Relaxed structures: Ru3OsTe4Se4

A uniaxial stress strained Ru3OsTe4Se4 along [100]. Positive strain is tensile. Indices refer to the conventional cell of the ordered crystal (C2/m). The atoms and the rest of the lattice relaxed, so that the only stress is the imposed one.

Ru3OsTe4Se4 (C2/m), -0.75% uniaxial strain along [100], relaxed in r2SCAN (VASP):
{"group": "C2/m", "cell": {"a": 10.244, "b": 7.882, "c": 7.86, "beta": 127.58}, "sites": [["Os", "2d", 0, 0.5, 0.5], ["Ru", "2c", 0, 0, 0.5], ["Ru", "4g", 0, 0.2493, 0], ["Se", "4i", 0.0732, 0.5, 0.8673], ["Se", "4i", 0.0739, 0, 0.8688], ["Te", "8j", 0.2074, 0.2491, 0.6374]]}

Ru3OsTe4Se4 (C2/m), -0.75% uniaxial strain along [100], relaxed in PBEsol (VASP):
{"group": "C2/m", "cell": {"a": 10.115, "b": 7.849, "c": 7.773, "beta": 127.31}, "sites": [["Os", "2d", 0, 0.5, 0.5], ["Ru", "2c", 0, 0, 0.5], ["Ru", "4g", 0, 0.2495, 0], ["Se", "4i", 0.0726, 0.5, 0.868], ["Se", "4i", 0.0732, 0, 0.8688], ["Te", "8j", 0.2073, 0.2486, 0.6393]]}

Ru3OsTe4Se4 (C2/m), +0.75% uniaxial strain along [100], relaxed in r2SCAN (VASP):
{"group": "C2/m", "cell": {"a": 10.399, "b": 7.839, "c": 7.892, "beta": 128.05}, "sites": [["Os", "2d", 0, 0.5, 0.5], ["Ru", "2c", 0, 0, 0.5], ["Ru", "4g", 0, 0.2493, 0], ["Se", "4i", 0.0729, 0.5, 0.8672], ["Se", "4i", 0.0735, 0, 0.8686], ["Te", "8j", 0.2073, 0.2491, 0.6368]]}

Ru3OsTe4Se4 (C2/m), +0.75% uniaxial strain along [100], relaxed in PBEsol (VASP):
{"group": "C2/m", "cell": {"a": 10.268, "b": 7.803, "c": 7.805, "beta": 127.8}, "sites": [["Os", "2d", 0, 0.5, 0.5], ["Ru", "2c", 0, 0, 0.5], ["Ru", "4g", 0, 0.2495, 0], ["Se", "4i", 0.0726, 0.5, 0.8681], ["Se", "4i", 0.073, 0, 0.8687], ["Te", "8j", 0.2072, 0.2486, 0.6386]]}

Ru3OsTe4Se4 (C2/m), +1.5% uniaxial strain along [100], relaxed in r2SCAN (VASP):
{"group": "C2/m", "cell": {"a": 10.476, "b": 7.818, "c": 7.908, "beta": 128.27}, "sites": [["Os", "2d", 0, 0.5, 0.5], ["Ru", "2c", 0, 0, 0.5], ["Ru", "4g", 0, 0.2492, 0], ["Se", "4i", 0.0727, 0.5, 0.8671], ["Se", "4i", 0.0732, 0, 0.8684], ["Te", "8j", 0.2073, 0.2491, 0.6365]]}

Ru3OsTe4Se4 (C2/m), +1.5% uniaxial strain along [100], relaxed in PBEsol (VASP):
{"group": "C2/m", "cell": {"a": 10.344, "b": 7.781, "c": 7.821, "beta": 128.04}, "sites": [["Os", "2d", 0, 0.5, 0.5], ["Ru", "2c", 0, 0, 0.5], ["Ru", "4g", 0, 0.2495, 0], ["Se", "4i", 0.0725, 0.5, 0.868], ["Se", "4i", 0.0729, 0, 0.8686], ["Te", "8j", 0.2072, 0.2486, 0.6383]]}

Ru3OsTe4Se4 (C2/m), +1.5% uniaxial strain along [100], other dimensions held, relaxed in r2SCAN (VASP):
{"group": "C2/m", "cell": {"a": 10.476, "b": 7.861, "c": 7.92, "beta": 128.23}, "sites": [["Os", "2d", 0, 0.5, 0.5], ["Ru", "2c", 0, 0, 0.5], ["Ru", "4g", 0, 0.2492, 0], ["Se", "4i", 0.0721, 0.5, 0.8667], ["Se", "4i", 0.0727, 0, 0.8681], ["Te", "8j", 0.207, 0.2491, 0.6364]]}

Ru3OsTe4Se4 (C2/m), +1.5% uniaxial strain along [100], other dimensions held, relaxed in PBEsol (VASP):
{"group": "C2/m", "cell": {"a": 10.344, "b": 7.826, "c": 7.833, "beta": 127.97}, "sites": [["Os", "2d", 0, 0.5, 0.5], ["Ru", "2c", 0, 0, 0.5], ["Ru", "4g", 0, 0.2495, 0], ["Se", "4i", 0.0718, 0.5, 0.8676], ["Se", "4i", 0.0722, 0, 0.8683], ["Te", "8j", 0.2069, 0.2487, 0.6382]]}
